Relaxed structures: GeAs2CSe5

In GeAs2CSe5, every Ge atom was replaced by Si, Sn or Pb. Each began in the structure of GeAs2CSe5, and the atoms and the lattice relaxed within its symmetry.

SiAs2CSe5 (P3m1), held on the lattice of GeAs2CSe5, relaxed in rev-vdW-DF2 (VASP):
{"group": "P3m1", "cell": {"a": 3.743, "c": 15.321}, "sites": [["As", "1a", 0, 0, 0.1837], ["As", "1a", 0, 0, 0.8087], ["C", "1b", "1/3", "2/3", 0.6293], ["Se", "1a", 0, 0, 0.4997], ["Se", "1b", "1/3", "2/3", 0.2996], ["Se", "1b", "1/3", "2/3", 0.9032], ["Se", "1c", "2/3", "1/3", 0.0827], ["Se", "1c", "2/3", "1/3", 0.6813], ["Si", "1c", "2/3", "1/3", 0.4116]]}
